Computed properties of RbK2Cu3Cl6 (C2/m)

This crystal was modelled from KCuCl2 (R-3m) by replacing 33.3% of the K by Rb in an ordered pattern.

The geometry is from r2SCAN (our DFT code, 500 eV cutoff) under symmetry constraints. Single-point runs followed with the hybrid HSE06 (VASP). Values from PBEsol (our DFT code) follow a separate relaxation.

Computing times, on virtual CPUs of a shared AMD EPYC server
Method | k-points | One run
r2SCAN (our DFT code) | 4×4×4 | 94 s on 1 CPU
PBEsol (our DFT code) | 4×4×4 | 63 s on 1 CPU
HISS (our DFT code) | 2×2×2 | 66 s on 1 CPU
HSE06 (VASP) | 2×2×2 | not given
HSE06+BSE (VASP) | 3×3×3 | not given
One run is the wall time to compute the 12-atom cell from scratch, at fixed geometry with those k-points, plus any analysis of its bands, orbitals and charges, which differs between methods. The time of a method with +BSE in its name includes its semilocal bands and screening, but not the run whose gap it borrows.

{"space_group": "C2/m (No. 12)", "abc_angstrom": [8.449, 14.637, 7.697], "angles": [90, 111.47, 90], "sites": [["Cl", "8j", 0.3962, 0.3262, 0.2082], ["Cl", "4i", 0.4163, 0, 0.2084], ["Rb", "2a", 0, 0, 0], ["K", "4g", 0, 0.3334, 0], ["Cu", "4h", 0, 0.1746, 0.5], ["Cu", "2d", 0, 0.5, 0.5]]}

Rb has 6 Cl at 3.29 Å; K has 6 Cl at 3.13 to 3.14 Å.

At 0 K, r2SCAN finds a vibration that is very soft or unstable.

Property | r2SCAN | HSE06 | PBEsol
Band gap (eV) | 3.42 | 4.76 | 3.12
Formation energy (eV/atom) | −1.360 | n/a | −1.178
Volume per atom (Å³) | 36.91 | n/a | 36.65
Bulk modulus (GPa) | n/a | n/a | 11
Harmonic-mean electron mass (m_e) | 0.644 | n/a | 0.623
Long-wavelength refractive index | 1.49 | n/a | 1.51

In r2SCAN the gap is nearly direct in this ordered cell; the valence edge is mainly Cu d and Cl p. r2SCAN+D4 in our DFT code has no result, as its dispersion term jumps near this geometry. OFR2 in the program VASP has no result, as it failed a test of convergence. Excitons were added by the Bethe-Salpeter equation (HSE06+BSE, in VASP), on PBEsol bands moved rigidly to the gap of HSE06. A supercell's folded zone can make an indirect gap and its exciton count as direct. In tests, such excitons' binding energies lay up to 35% above those of published calculations. The ions are held still. In a polar crystal their screening weakens the real binding, at times severalfold if it is well under 1 eV. In HSE06+BSE, the lowest direct exciton's binding energy is 2.57 eV. The binding energy counts from the smallest direct gap, and that exciton is dark or weak.